Crystal record: CrCo3Ni (Cm)

This crystal was built from CrCo4 (I4/m) by replacing 25% of the Co by Ni in an ordered pattern.

Method
r2SCAN: meta-GGA DFT (our DFT code), gave the structure
HSE12s: hybrid DFT (our DFT code), relaxed for itself
PET-OMat-S: machine-learned potential, relaxed for itself
mBEEF: meta-GGA DFT (VASP), at the r2SCAN geometry

Computing times, on virtual CPUs of a shared AMD EPYC server
Method | k-points | One run
r2SCAN (our DFT code) | 12×12×12 | 2.5 min on 4 CPUs
mBEEF (VASP) | 12×12×12 | not given
HSE12s (our DFT code) | 10×10×10 | 3.2 min on 16 CPUs
PET-OMat-S | n/a | under 1 s on 1 CPU
PBEsol+DMFT (w2dynamics) | 12×12×12 | not given
One run is the wall time to compute the 5-atom cell from scratch, at fixed geometry with those k-points, plus any analysis of its bands, orbitals and charges, which differs between methods. DMFT's k-points and times are for primitive cells, which can have fewer atoms, and one run covers its bands and all the iterations of its loop.

r2SCAN tends to overstate a metal's moments. HSE12s tends to make a metal's bands too wide and its moments too large, so a GGA is often nearer to measurement. HSE12s is a refit of the screened hybrid HSE06, with more exact exchange of half the range. mBEEF is a meta-GGA that was fitted to molecules, solids and adsorption together. The density of states is a broadened average over interpolated bands, and can be 20% or more from the value at the Fermi level itself. Bulk CrCo3Ni was computed with parallel spins. At its relaxed geometry under PBEsol, one antiparallel start ends about 25 meV per magnetic atom higher, and no other order was tried. That test may not hold for r2SCAN, which finds much larger moments.

Structure
The crystal is monoclinic (Cm). Its primitive cell in POSCAR format:
CrCo3Ni
1.0
-2.8182 2.7999 1.7728
2.8182 -2.7999 1.7728
2.7873 2.7691 -1.7728
Cr Ni Co
1 1 3
Direct
0.9972 0.9999 0.9971
0.199 0.4 0.599
0.8038 0.5956 0.3994
0.5992 0.1959 0.7951
0.4007 0.8087 0.2094

Properties
Property | Method and value
Formation energy (eV/atom) | PET-OMat-S gives 0.052
Spin moment per atom (μB) | HSE12s gives 2.37, mBEEF gives 1.56
Volume per atom (Å³) | PET-OMat-S gives 10.81
Bulk modulus (GPa) | PET-OMat-S gives 150
Density of states within 0.4 eV of E_F (states/eV per atom) | HSE12s gives 0.23, mBEEF gives 0.96

The force field MEAM disagrees on the bulk modulus, giving 195 GPa. Dynamical mean-field theory (PBEsol+DMFT in w2dynamics; U = 7.3 eV and J = 0.88 eV on Co d; U = 4.5 eV and J = 0.7 eV on Cr d; U = 8.5 eV and J = 0.93 eV on Ni d) describes the paramagnet at 600 K. Such results depend on U and J. The paramagnet is a Fermi liquid. It has a mass enhancement of 2.0 and unscreened d moments of up to 0.9 μB.

Stability
At 0 K, r2SCAN finds no imaginary vibration at the zone centre. In r2SCAN it is unstable against its elements.